Relaxed structures: SnGe

Biaxial strain was applied to SnGe in the (11-20) plane. Positive strain is tensile. The atoms and the rest of the lattice relaxed, so that the only stress is the imposed one.

SnGe (P-6m2), +1% biaxial strain in the (11-20) plane, relaxed in PBEsol (VASP):
{"group": "Amm2", "cell": {"a": 7.176, "b": 4.281, "c": 7.532}, "sites": [["Ge", "4c", 0.3264, 0, 0.6657], ["Sn", "4c", 0.1992, 0, 0.3343]]}

SnGe (P-6m2), +2% biaxial strain in the (11-20) plane, relaxed in PBEsol (VASP):
{"group": "Amm2", "cell": {"a": 7.247, "b": 4.259, "c": 7.607}, "sites": [["Ge", "4c", 0.327, 0, 0.6649], ["Sn", "4c", 0.1989, 0, 0.3351]]}

SnGe (P-6m2), +3% biaxial strain in the (11-20) plane, relaxed in PBEsol (VASP):
{"group": "Amm2", "cell": {"a": 7.318, "b": 4.237, "c": 7.682}, "sites": [["Ge", "4c", 0.3277, 0, 0.6641], ["Sn", "4c", 0.1986, 0, 0.3359]]}

SnGe (P-6m2), +3% biaxial strain in the (11-20) plane, other dimensions held, relaxed in PBEsol (VASP):
{"group": "Amm2", "cell": {"a": 7.318, "b": 4.306, "c": 7.682}, "sites": [["Ge", "4c", 0.3271, 0, 0.665], ["Sn", "4c", 0.1993, 0, 0.335]]}
